Relaxed structures: BaB6

In BaB6, one Ba atom in 4 was replaced by Sr or La. All runs used one cell of 28 atoms, in which the atoms and the lattice relaxed.

BaB6 (Pm-3m), relaxed in rev-vdW-DF2 (CP2K):
{"group": "Pm-3m", "cell": {"a": 4.273}, "sites": [["B", "6f", 0.2047, 0.5, 0.5], ["Ba", "1a", 0, 0, 0]]}

Sr substituting for Ba in BaB6 (Pm-3m), 1 in 4, relaxed in r2SCAN (VASP):
{"group": "Im-3m", "cell": {"a": 8.499}, "sites": [["B", "48k", 0.1025, 0.2499, 0.2499], ["Ba", "6b", 0, 0, 0.5], ["Sr", "2a", 0, 0, 0]]}

Sr substituting for Ba in BaB6 (Pm-3m), 1 in 4, relaxed in PBEsol (VASP):
{"group": "Im-3m", "cell": {"a": 8.453}, "sites": [["B", "48k", 0.102, 0.2498, 0.2498], ["Ba", "6b", 0, 0, 0.5], ["Sr", "2a", 0, 0, 0]]}

Sr substituting for Ba in BaB6 (Pm-3m), 1 in 4, relaxed in WC (Quantum ESPRESSO):
{"group": "Im-3m", "cell": {"a": 8.45}, "sites": [["B", "48k", 0.1021, 0.2498, 0.2498], ["Ba", "6b", 0, 0, 0.5], ["Sr", "2a", 0, 0, 0]]}

Sr substituting for Ba in BaB6 (Pm-3m), 1 in 4, relaxed in rev-vdW-DF2 (CP2K):
{"group": "Im-3m", "cell": {"a": 8.507}, "sites": [["B", "48k", 0.1021, 0.2497, 0.2497], ["Ba", "6b", 0, 0, 0.5], ["Sr", "2a", 0, 0, 0]]}

La substituting for Ba in BaB6 (Pm-3m), 1 in 4, relaxed in r2SCAN (VASP):
{"group": "Im-3m", "cell": {"a": 8.468}, "sites": [["B", "48k", 0.1019, 0.2496, 0.2496], ["Ba", "6b", 0, 0, 0.5], ["La", "2a", 0, 0, 0]]}

La substituting for Ba in BaB6 (Pm-3m), 1 in 4, relaxed in PBEsol (VASP):
{"group": "Im-3m", "cell": {"a": 8.42}, "sites": [["B", "48k", 0.1015, 0.2496, 0.2496], ["Ba", "6b", 0, 0, 0.5], ["La", "2a", 0, 0, 0]]}

La substituting for Ba in BaB6 (Pm-3m), 1 in 4, relaxed in WC (Quantum ESPRESSO):
{"group": "Im-3m", "cell": {"a": 8.419}, "sites": [["B", "48k", 0.1016, 0.2496, 0.2496], ["Ba", "6b", 0, 0, 0.5], ["La", "2a", 0, 0, 0]]}
